In3Al3P3Sb2As (P1)

This crystal was modelled from InAlPAs (Pmm2; itself made from InP by substitution) by replacing 66.7% of the As by Sb in an ordered pattern, then rearranging the Sb and As atoms into a pattern of space group P1.

Method
Structure relaxed by r2SCAN in our DFT code. Relaxed separately: PBE (our DFT code).

Computing times, on virtual CPUs of a shared Intel Xeon (Granite Rapids) server
Method | k-points | One run
r2SCAN (our DFT code) | 4×4×2 | 2.4 min on 6 CPUs
r2SCAN (VASP) | 4×4×2 | not given
PBE (our DFT code) | 4×4×2 | 4.1 min on 2 CPUs
One run is the wall time to compute the 24-atom cell from scratch, at fixed geometry with those k-points, plus any analysis of its bands, orbitals and charges, which differs between methods.

The formation energy's elemental references include orthorhombic P.

Structure
The crystal is triclinic (P1). Its primitive cell in extended XYZ format, in Å:
24
Lattice="-4.1719 0.0029 -5.8428 4.1707 0.0016 -5.8419 0.002 -12.8179 0.0048" pbc="T T T"
Al 0.003 -0.014 -11.639
Al -0.008 -0.022 -5.79
Al 2.085 -11.065 -8.669
Al -2.085 -11.042 -8.68
Al 2.08 -1.78 -8.657
Al -2.085 -1.872 -8.718
P -2.086 -0.019 -4.445
P 2.082 -0.034 -4.441
P 0.001 -11.064 -7.39
P 0 -11.012 -1.532
P -0.004 -1.807 -7.388
P -0.001 -1.845 -1.536
Sb -2.093 -8.868 -4.265
Sb 2.094 -8.777 -4.229
Sb 0.001 -6.379 -7.164
Sb -2.094 -3.972 -4.255
As 0.005 -6.37 -1.358
As 2.096 -3.92 -4.257
In 0.011 -8.924 -6.007
In -0.006 -8.775 -0.211
In -2 -6.422 -2.983
In 2.009 -6.24 -3.006
In 0.088 -3.889 -5.905
In 4.087 -4.017 -5.956

Properties
Property | Method and value
Band gap (eV) | r2SCAN gives 0.19, PBE gives 0.00
Formation energy (eV/atom) | r2SCAN gives −0.400, PBE gives −0.280
Volume per atom (Å³) | r2SCAN gives 26.03, PBE gives 26.68

The r2SCAN gap is so narrow that the bands may be crossed or inverted.

Stability
At 0 K, the machine-learned potential PET-MAD-S 1.6 finds no imaginary vibration at the zone centre. In r2SCAN another ordering, of space group Aem2, lies 6 meV/atom lower.